Mo3TiSe8 (Pmm2)

This crystal was built from Mo3ReSe8 (Pmm2; itself made from MoSe2 by substitution) by replacing Re by Ti.

How was it computed?
We optimised the atoms and lattice with plane-wave PBE+D3(BJ) in GPAW, keeping the symmetry. We then ran SCAN (VASP) on the result.

Computing times, on virtual CPUs of a shared server
Method | k-points | One run
PBE+D3(BJ) (GPAW) | 10×3×6 | 2.2 min on 6 CPUs
SCAN (VASP) | 10×3×6 | not given
One run is the wall time to compute the 12-atom cell from scratch, at fixed geometry with those k-points, plus any analysis of its bands, orbitals and charges, which differs between methods.

The density of states is a broadened average over interpolated bands, and can be 20% or more from the value at the Fermi level itself.

What does the calculation predict?
Property | PBE+D3(BJ) | SCAN
Formation energy (eV/atom) | −0.729 | n/a
Volume per atom (Å³) | 19.87 | n/a
Density of states within 0.4 eV of E_F (states/eV per atom) | 0.35 | 0.29

It has no band gap in PBE+D3(BJ), and the states at the Fermi level are mainly Mo d, Se p and Ti d.

Where are the atoms?
Orthorhombic, Pmm2 (No. 25), with a = 3.303 Å, b = 12.540 Å, c = 5.756 Å
Se 2h (1/2, 0.3676, 0.333), 2g (0, 0.1305, 0.169), 2g (0, 0.3678, 0.833), 2h (1/2, 0.1343, 0.669)
Mo 1b (0, 1/2, 0.166), 1c (1/2, 0, 0.338), 1d (1/2, 1/2, 0.666)
Ti 1a (0, 0, 0.823)